Cubic RuNiPtTi from first principles

RuNiPtTi was built from RuCoPtAl (F-43m; itself made from RuCoAl2 by substitution) by replacing Co by Ni, then replacing Al by Ti.

Method
PBEsol: plane-wave DFT (VASP), gave the structure
optB88-vdW+SOC: plane-wave DFT (VASP), at the PBEsol geometry

Computing times, on virtual CPUs of a shared Intel Xeon server
Method | k-points | One run
PBEsol (VASP) | 11×11×11 | not given
optB88-vdW+SOC (VASP) | 11×11×11 | not given
r2SCAN (GPAW) | 11×11×11 | 1.8 min on 8 CPUs
One run is the wall time to compute the 4-atom cell from scratch, at fixed geometry with those k-points, plus any analysis of its bands, orbitals and charges, which differs between methods.

A machine-learned potential finds that this structure, once disturbed, distorts and gains at least 212 meV per atom. The density of states is a broadened average over interpolated bands, and can be 20% or more from the value at the Fermi level itself. Bulk RuNiPtTi was computed with parallel spins. At its relaxed geometry under PBEsol, the lower of two antiparallel starts ends within 15 meV per magnetic atom, so the true order is left open.

Properties
Formation energy (eV/atom): PBEsol gives −0.231
Spin moment per atom (μB): PBEsol gives 0.19, optB88-vdW+SOC gives 0.12
Volume per atom (Å³): PBEsol gives 13.66
Density of states at E_F (states/eV per atom): PBEsol gives 1.45, optB88-vdW+SOC gives 1.45

It has no band gap in PBEsol, and the states at the Fermi level are mainly Ru d and Pt d. r2SCAN in the program GPAW disagrees on the density of states at E_F, giving 0.97 states/eV per atom. RPA@PBEsol in the program VASP has no result, as its orbitals don't keep the cell's spin state.

Stability
At 0 K, SOGGA in the program VASP finds no imaginary vibration at the zone centre, though the machine-learned potential MACE-MPA-0 finds it unstable against strain.

Structure
data_RuNiPtTi
_symmetry_space_group_name_H-M 'F-43m'
_symmetry_Int_Tables_number 216
_cell_length_a 6.024
_cell_length_b 6.024
_cell_length_c 6.024
_cell_angle_alpha 90
_cell_angle_beta 90
_cell_angle_gamma 90
loop_
_atom_site_label
_atom_site_fract_x
_atom_site_fract_y
_atom_site_fract_z
Ti1 0.25 0.25 0.75
Ni1 0 0 0
Ru1 0 0 0.5
Pt1 0.25 0.25 0.25